Relaxed structures: SnMoSe4

In SnMoSe4, every Se atom was replaced by S or Te. Each began in the structure of SnMoSe4, and the atoms and the lattice relaxed within its symmetry.

SnMoSe4 (P2/m), unstable to distortion according to a learned potential, relaxed in LDA (CP2K):
{"group": "P2/m", "cell": {"a": 5.557, "b": 3.529, "c": 6.793, "beta": 92.28}, "sites": [["Mo", "1f", 0, 0.5, 0.5], ["Se", "2m", 0.2669, 0, 0.3474], ["Se", "2n", 0.2748, 0.5, 0.7973], ["Sn", "1a", 0, 0, 0]]}

SnMoS4 (P2/m), unstable to distortion according to a learned potential, relaxed in LDA (CP2K):
{"group": "P2/m", "cell": {"a": 5.264, "b": 3.406, "c": 6.444, "beta": 91.76}, "sites": [["Mo", "1f", 0, 0.5, 0.5], ["S", "2m", 0.2638, 0, 0.3478], ["S", "2n", 0.2693, 0.5, 0.7994], ["Sn", "1a", 0, 0, 0]]}

SnMoTe4 (P2/m), unstable to distortion according to a learned potential, relaxed in r2SCAN+rVV10 (VASP):
{"group": "P2/m", "cell": {"a": 6.246, "b": 3.725, "c": 7.509, "beta": 94.71}, "sites": [["Mo", "1f", 0, 0.5, 0.5], ["Sn", "1a", 0, 0, 0], ["Te", "2m", 0.2581, 0, 0.3518], ["Te", "2n", 0.2708, 0.5, 0.7987]]}

SnMoTe4 (P2/m), unstable to distortion according to a learned potential, relaxed in LDA (CP2K):
{"group": "P2/m", "cell": {"a": 6.065, "b": 3.689, "c": 7.475, "beta": 94.92}, "sites": [["Mo", "1f", 0, 0.5, 0.5], ["Sn", "1a", 0, 0, 0], ["Te", "2m", 0.263, 0, 0.3519], ["Te", "2n", 0.2777, 0.5, 0.7978]]}

SnMoS4 (P2/m), held on the lattice of SnMoSe4, relaxed in r2SCAN+rVV10 (VASP):
{"group": "P2/m", "cell": {"a": 5.85, "b": 3.594, "c": 6.789, "beta": 92.09}, "sites": [["Mo", "1f", 0, 0.5, 0.5], ["S", "2m", 0.231, 0, 0.3526], ["S", "2n", 0.232, 0.5, 0.7998], ["Sn", "1a", 0, 0, 0]]}

SnMoS4 (P2/m), held on the lattice of SnMoSe4, relaxed in LDA (CP2K):
{"group": "P2/m", "cell": {"a": 5.558, "b": 3.528, "c": 6.793, "beta": 92.29}, "sites": [["Mo", "1f", 0, 0.5, 0.5], ["S", "2m", 0.2433, 0, 0.3549], ["S", "2n", 0.2456, 0.5, 0.7941], ["Sn", "1a", 0, 0, 0]]}
